Relaxed structures: GeSi7

In strained GeSi7, one Ge atom in 4 was replaced by N, As or Sb. All runs used one cell of 32 atoms, in which the atoms and the lattice normal to the strained plane relaxed.

GeSi7 (R-3m), under +0.8% of biaxial strain in the (0001) plane ({111} on the underlying cubic axes), relaxed in PBEsol (VASP):
{"group": "R-3m", "cell": {"a": 4.953, "c": 24.796}, "sites": [["Ge", "3b", 0, 0, 0.5], ["Si", "3a", 0, 0, 0], ["Si", "18h", 0.0006, 0.5003, 0.2527]]}

N substituting for Ge in GeSi7 (R-3m), under +0.8% of biaxial strain in the (0001) plane ({111} on the underlying cubic axes), 1 in 4, relaxed in PBEsol (VASP):
{"group": "R-3m", "cell": {"a": 9.907, "c": 24.097}, "sites": [["Ge", "9d", 0, 0.5, 0.5], ["N", "3b", 0, 0, 0.5], ["Si", "3a", 0, 0, 0], ["Si", "9e", 0, 0.5, 0], ["Si", "18h", 0.081, 0.1621, 0.4274], ["Si", "18h", 0.0835, 0.167, 0.92], ["Si", "36i", 0.0017, 0.2614, 0.2522]]}

As substituting for Ge in GeSi7 (R-3m), under +0.8% of biaxial strain in the (0001) plane ({111} on the underlying cubic axes), 1 in 4, relaxed in PBEsol (VASP):
{"group": "R-3m", "cell": {"a": 9.907, "c": 24.836}, "sites": [["As", "3a", 0, 0, 0], ["Ge", "9e", 0, 0.5, 0], ["Si", "3b", 0, 0, 0.5], ["Si", "9d", 0, 0.5, 0.5], ["Si", "18h", 0.083, 0.1661, 0.9138], ["Si", "18h", 0.0835, 0.167, 0.4195], ["Si", "36i", 0.0001, 0.2512, 0.7526]]}

Sb substituting for Ge in GeSi7 (R-3m), under +0.8% of biaxial strain in the (0001) plane ({111} on the underlying cubic axes), 1 in 4, relaxed in PBEsol (VASP):
{"group": "R-3m", "cell": {"a": 9.907, "c": 25.218}, "sites": [["Ge", "9e", 0, 0.5, 0], ["Sb", "3a", 0, 0, 0], ["Si", "3b", 0, 0, 0.5], ["Si", "9d", 0, 0.5, 0.5], ["Si", "18h", 0.0828, 0.1657, 0.9086], ["Si", "18h", 0.0837, 0.1674, 0.4195], ["Si", "36i", 0.0004, 0.2489, 0.7522]]}
